Relaxed structures: TiSiC2

A uniaxial stress strained TiSiC2 along [0001]. Positive strain is tensile. Indices refer to the conventional cell of the ordered crystal (P63mc). The atoms and the rest of the lattice relaxed, so that the only stress is the imposed one.

TiSiC2 (P63mc), -3% uniaxial strain along [0001], relaxed in PBE (Quantum ESPRESSO):
{"group": "P6_3mc", "cell": {"a": 3.214, "c": 10.399}, "sites": [["C", "2a", 0, 0, 0.0081], ["C", "2b", "1/3", "2/3", 0.2414], ["Si", "2a", 0, 0, 0.1891], ["Ti", "2b", "1/3", "2/3", 0.4374]]}

TiSiC2 (P63mc), -1.5% uniaxial strain along [0001], relaxed in PBE (Quantum ESPRESSO):
{"group": "P6_3mc", "cell": {"a": 3.202, "c": 10.56}, "sites": [["C", "2a", 0, 0, 0.0091], ["C", "2b", "1/3", "2/3", 0.2416], ["Si", "2a", 0, 0, 0.1886], ["Ti", "2b", "1/3", "2/3", 0.4367]]}

TiSiC2 (P63mc), +1.5% uniaxial strain along [0001], relaxed in PBE (Quantum ESPRESSO):
{"group": "P6_3mc", "cell": {"a": 3.182, "c": 10.881}, "sites": [["C", "2a", 0, 0, 0.0106], ["C", "2b", "1/3", "2/3", 0.2418], ["Si", "2a", 0, 0, 0.1879], ["Ti", "2b", "1/3", "2/3", 0.4357]]}

TiSiC2 (P63mc), +3% uniaxial strain along [0001], relaxed in PBE (Quantum ESPRESSO):
{"group": "P6_3mc", "cell": {"a": 3.173, "c": 11.042}, "sites": [["C", "2a", 0, 0, 0.0111], ["C", "2b", "1/3", "2/3", 0.2417], ["Si", "2a", 0, 0, 0.1877], ["Ti", "2b", "1/3", "2/3", 0.4354]]}

TiSiC2 (P63mc), +3% uniaxial strain along [0001], other dimensions held, relaxed in PBE (Quantum ESPRESSO):
{"group": "P6_3mc", "cell": {"a": 3.192, "c": 11.042}, "sites": [["C", "2a", 0, 0, 0.0108], ["C", "2b", "1/3", "2/3", 0.2417], ["Si", "2a", 0, 0, 0.1877], ["Ti", "2b", "1/3", "2/3", 0.4358]]}
